Relaxed structures: ZnSiO3

In ZnSiO3, one Si atom in 8 was replaced by Ti, Ru or Ir. All runs used one cell of 40 atoms, in which the atoms and the lattice relaxed.

Ti substituting for Si in ZnSiO3 (R-3), 1 in 8, relaxed in r2SCAN:
{"group": "R3", "cell": {"a": 9.587, "c": 13.771}, "sites": [["O", "9b", 0.002, 0.184, 0.0696], ["O", "9b", 0.0027, 0.6901, 0.0697], ["O", "9b", 0.0199, 0.1619, 0.7379], ["O", "9b", 0.0237, 0.3528, 0.5956], ["O", "9b", 0.0254, 0.854, 0.594], ["O", "9b", 0.15, 0.6741, 0.5928], ["O", "9b", 0.1743, 0.1474, 0.2585], ["O", "9b", 0.1762, 0.4775, 0.0788], ["Si", "3a", 0, 0, 0.6593], ["Si", "9b", 0.007, 0.5041, 0.6595], ["Si", "9b", 0.1659, 0.3334, 0.6726], ["Ti", "3a", 0, 0, 0.3475], ["Zn", "3a", 0, 0, 0.134], ["Zn", "3a", 0, 0, 0.868], ["Zn", "9b", 0.1663, 0.3333, 0.2026], ["Zn", "9b", 0.1668, 0.8279, 0.4657]]}

Ti substituting for Si in ZnSiO3 (R-3), 1 in 8, relaxed in PBEsol:
{"group": "R3", "cell": {"a": 9.604, "c": 13.753}, "sites": [["O", "9b", 0.0022, 0.1841, 0.0699], ["O", "9b", 0.0029, 0.6901, 0.0701], ["O", "9b", 0.0197, 0.1617, 0.7383], ["O", "9b", 0.0234, 0.3525, 0.5952], ["O", "9b", 0.0255, 0.8539, 0.5936], ["O", "9b", 0.15, 0.6743, 0.5924], ["O", "9b", 0.1735, 0.1471, 0.2583], ["O", "9b", 0.1767, 0.4779, 0.0791], ["Si", "3a", 0, 0, 0.6594], ["Si", "9b", 0.0066, 0.504, 0.6596], ["Si", "9b", 0.1658, 0.3334, 0.6724], ["Ti", "3a", 0, 0, 0.3474], ["Zn", "3a", 0, 0, 0.1337], ["Zn", "3a", 0, 0, 0.8686], ["Zn", "9b", 0.0001, 0.5, 0.8697], ["Zn", "9b", 0.1667, 0.8282, 0.465]]}

Ru substituting for Si in ZnSiO3 (R-3), 1 in 8, spin-polarized, relaxed in r2SCAN:
{"group": "R3", "cell": {"a": 9.615, "c": 13.771}, "sites": [["O", "9b", 0.0014, 0.1832, 0.0703], ["O", "9b", 0.0016, 0.6903, 0.0702], ["O", "9b", 0.0196, 0.1616, 0.7379], ["O", "9b", 0.025, 0.3543, 0.5956], ["O", "9b", 0.0266, 0.8552, 0.594], ["O", "9b", 0.151, 0.6745, 0.5934], ["O", "9b", 0.1722, 0.4733, 0.0783], ["O", "9b", 0.1788, 0.1537, 0.2584], ["Ru", "3a", 0, 0, 0.342], ["Si", "3a", 0, 0, 0.6594], ["Si", "9b", 0.0097, 0.5055, 0.6605], ["Si", "9b", 0.1657, 0.3333, 0.6727], ["Zn", "3a", 0, 0, 0.1337], ["Zn", "3a", 0, 0, 0.8677], ["Zn", "9b", 0.1659, 0.8271, 0.465], ["Zn", "9b", 0.1667, 0.3381, 0.2027]]}

Ru substituting for Si in ZnSiO3 (R-3), 1 in 8, spin-polarized, relaxed in PBEsol:
{"group": "R3", "cell": {"a": 9.628, "c": 13.756}, "sites": [["O", "9b", 0.0017, 0.1836, 0.0708], ["O", "9b", 0.0018, 0.6901, 0.0707], ["O", "9b", 0.0194, 0.1614, 0.7383], ["O", "9b", 0.0246, 0.3539, 0.5953], ["O", "9b", 0.0268, 0.8552, 0.5936], ["O", "9b", 0.151, 0.6747, 0.5931], ["O", "9b", 0.1733, 0.4744, 0.0785], ["O", "9b", 0.1779, 0.1532, 0.258], ["Ru", "3a", 0, 0, 0.3416], ["Si", "3a", 0, 0, 0.6596], ["Si", "9b", 0.009, 0.5053, 0.6606], ["Si", "9b", 0.1655, 0.3333, 0.6727], ["Zn", "3a", 0, 0, 0.1336], ["Zn", "3a", 0, 0, 0.8684], ["Zn", "9b", 0.1659, 0.8276, 0.4644], ["Zn", "9b", 0.1671, 0.3381, 0.203]]}

Ir substituting for Si in ZnSiO3 (R-3), 1 in 8, spin-polarized, relaxed in r2SCAN:
{"group": "R3", "cell": {"a": 9.624, "c": 13.775}, "sites": [["Ir", "3a", 0, 0, 0.3422], ["O", "9b", 0.0011, 0.1828, 0.0702], ["O", "9b", 0.0019, 0.691, 0.0703], ["O", "9b", 0.0203, 0.1617, 0.7379], ["O", "9b", 0.0253, 0.3548, 0.5955], ["O", "9b", 0.027, 0.8556, 0.594], ["O", "9b", 0.1509, 0.6745, 0.5932], ["O", "9b", 0.169, 0.4723, 0.0784], ["O", "9b", 0.1768, 0.6893, 0.9256], ["Si", "3a", 0, 0, 0.6595], ["Si", "9b", 0.01, 0.5056, 0.6606], ["Si", "9b", 0.1657, 0.3334, 0.6726], ["Zn", "3a", 0, 0, 0.1333], ["Zn", "3a", 0, 0, 0.868], ["Zn", "9b", 0.1658, 0.8255, 0.4646], ["Zn", "9b", 0.167, 0.3398, 0.2026]]}

Ir substituting for Si in ZnSiO3 (R-3), 1 in 8, spin-polarized, relaxed in PBEsol:
{"group": "R3", "cell": {"a": 9.64, "c": 13.759}, "sites": [["Ir", "3a", 0, 0, 0.342], ["O", "9b", 0.0015, 0.1832, 0.0707], ["O", "9b", 0.0021, 0.691, 0.0708], ["O", "9b", 0.0202, 0.1614, 0.7383], ["O", "9b", 0.0251, 0.3545, 0.5951], ["O", "9b", 0.0272, 0.8556, 0.5937], ["O", "9b", 0.1508, 0.6747, 0.5929], ["O", "9b", 0.1695, 0.4732, 0.0784], ["O", "9b", 0.177, 0.6886, 0.9253], ["Si", "3a", 0, 0, 0.6597], ["Si", "9b", 0.0094, 0.5054, 0.6607], ["Si", "9b", 0.1657, 0.3334, 0.6725], ["Zn", "3a", 0, 0, 0.1331], ["Zn", "3a", 0, 0, 0.8688], ["Zn", "9b", 0.1659, 0.8255, 0.464], ["Zn", "9b", 0.1675, 0.3401, 0.203]]}
